Relaxed structures: VO

In VO, every O atom was replaced by S or Se. Each began in the structure of VO, and the atoms and the lattice relaxed within its symmetry.

VS (R-3m), spin-polarized, unstable to distortion according to a learned potential, relaxed in PBE (VASP):
{"group": "R-3m", "cell": {"a": 3.68, "c": 7.913}, "sites": [["S", "3b", 0, 0, 0.5], ["V", "3a", 0, 0, 0]]}

VSe (R-3m), spin-polarized, unstable to distortion according to a learned potential, relaxed in PBE (VASP):
{"group": "R-3m", "cell": {"a": 3.88, "c": 8.431}, "sites": [["Se", "3b", 0, 0, 0.5], ["V", "3a", 0, 0, 0]]}
